Trigonal ZrMnZn3Hg from first principles

ZrMnZn3Hg was modelled from ZrMnZn4 (F-43m) by replacing 25% of the Zn by Cu in an ordered pattern, then replacing Cu by Hg.

Method
The DFT code relaxed the cell in PBEsol, with the DFT code's soft PAW datasets, plane waves to 420 eV, Gaussian smearing of 0.1 eV. That geometry also served for the hybrid HSE06. A copy was also relaxed with the machine-learned potential SevenNet-l3i5.

Computing times, on virtual CPUs of a shared AMD EPYC server
Method | k-points | One run
PBEsol | 9×9×9 | 85 s on 1 CPU
r2SCAN | 9×9×9 | 97 s on 1 CPU
HSE06 | 9×9×9 | 73 s on 16 CPUs
SevenNet-l3i5 | n/a | under 1 s on 1 CPU
PBEsol+DMFT (w2dynamics) | 8×8×8 | not given
One run is the wall time to compute the 6-atom cell from scratch, at fixed geometry with those k-points, plus any analysis of its bands, orbitals and charges, which differs between methods. DMFT's k-points and times are for primitive cells, which can have fewer atoms, and one run covers its bands and all the iterations of its loop.

The formation energy's elemental references include antiferromagnetic fcc Mn. HSE06 tends to make a metal's bands too wide and its moments too large, so a GGA is often nearer to measurement. The density of states is a broadened average over interpolated bands, and can be 20% or more from the value at the Fermi level itself. Bulk ZrMnZn3Hg (ZrMnZn3Hg) was computed with parallel spins. At its relaxed geometry under PBEsol, the lower of two antiparallel starts ends within 15 meV per magnetic atom, so the true order is left open.

Structure
{"space_group": "R3m (No. 160, hexagonal axes)", "abc_angstrom": [5.018, 5.018, 13.019], "angles": [90, 90, 120], "sites": [["Mn", "3a", 0, 0, 0.2362], ["Hg", "3a", 0, 0, 0.6271], ["Zn", "9b", 0, 0.5, 0.1287], ["Zr", "3a", 0, 0, 0.0006]]}

Properties
Property | PBEsol | HSE06 | SevenNet-l3i5
Formation energy (eV/atom) | −0.012 | n/a | −0.026
Spin moment per atom (μB) | 0.20 | 0.32 | n/a
Volume per atom (Å³) | 15.77 | n/a | 17.33
Bulk modulus (GPa) | n/a | n/a | 88
Density of states within 0.4 eV of E_F (states/eV per atom) | 0.55 | 0.48 | n/a

It has no band gap in PBEsol, and the states at the Fermi level are mainly Mn d and Zr d. It has none in HSE06 either. Dynamical mean-field theory (PBEsol+DMFT in w2dynamics; U = 6 eV and J = 0.76 eV on Mn d) describes the paramagnet at 600 K. Such results depend on U and J. The paramagnet is a metal whose carriers scatter strongly off the large moments of Mn, so no mass enhancement is given. It has unscreened d moments of up to 2.3 μB.

Stability
At 0 K, SevenNet-l3i5 finds no imaginary vibration in a supercell of 48 atoms.